Relaxed structures: MnCoF4

One point defect at a time was put into MnCoF4: F vacancy (next to 1 Co and 2 Mn); Mn vacancy; Mn-on-Co antisite. The perfect cell has 24 atoms. Its lattice was held, and the atoms relaxed.

MnCoF4 (Cmm2), spin-polarized, relaxed in PBE (GPAW):
{"group": "Cmm2", "cell": {"a": 6.848, "b": 6.851, "c": 3.285}, "sites": [["Co", "2b", 0, 0.5, 0.504], ["F", "4d", 0.2019, 0, 0.4979], ["F", "4e", 0, 0.3102, 0.9974], ["Mn", "2a", 0, 0, 0.0053]]}

A neutral Mn vacancy in MnCoF4 (Cmm2), 24-atom cell, spin-polarized, relaxed in PBE (GPAW):
23
Lattice="0 0 -6.5704 6.8482 0 0 0 -6.8513 0" pbc="T T T"
F 3.424 -5.569 -6.546
F 3.424 -1.282 -6.546
Co 0 -3.426 -4.997
F 2.063 -3.426 -4.935
F 4.785 -3.426 -4.935
Co 3.424 0 -4.844
F 1.368 0 -4.664
F 5.48 0 -4.664
Mn 3.424 -3.426 -3.295
Mn 0 0 -3.315
F 3.424 -5.489 -3.237
F 0 -4.661 -3.239
F 0 -2.19 -3.239
F 3.424 -1.362 -3.237
F 1.392 0 -1.997
F 5.456 0 -1.997
Co 0 -3.426 -1.58
F 2.088 -3.426 -1.625
F 4.76 -3.426 -1.625
Co 3.424 0 -1.624
F 0 -4.643 -0.047
Mn 3.424 -3.426 -0.021
F 0 -2.209 -0.047

A neutral Mn-on-Co antisite in MnCoF4 (Cmm2), 24-atom cell, spin-polarized, relaxed in PBE (GPAW):
24
Lattice="0 0 -6.5704 6.8482 0 0 0 -6.8513 0" pbc="T T T"
F 3.424 -5.553 -6.561
F 3.424 -1.299 -6.561
F 0 -4.752 -6.521
F 0 -2.099 -6.521
Co 0 -3.426 -4.941
F 2.037 -3.426 -4.92
F 4.811 -3.426 -4.92
F 1.392 0 -4.921
Co 3.424 0 -4.941
F 5.456 0 -4.921
F 3.424 -5.553 -3.276
F 0 -4.751 -3.321
Mn 3.424 -3.426 -3.317
F 0 -2.101 -3.321
F 3.424 -1.298 -3.276
Mn 0 0 -3.31
Mn 0 -3.426 -1.656
Co 3.424 0 -1.654
F 2.088 -3.426 -1.643
F 4.76 -3.426 -1.643
F 1.377 0 -1.631
F 5.471 0 -1.631
Mn 3.424 -3.426 -0.004
Mn 0 0 -0.002
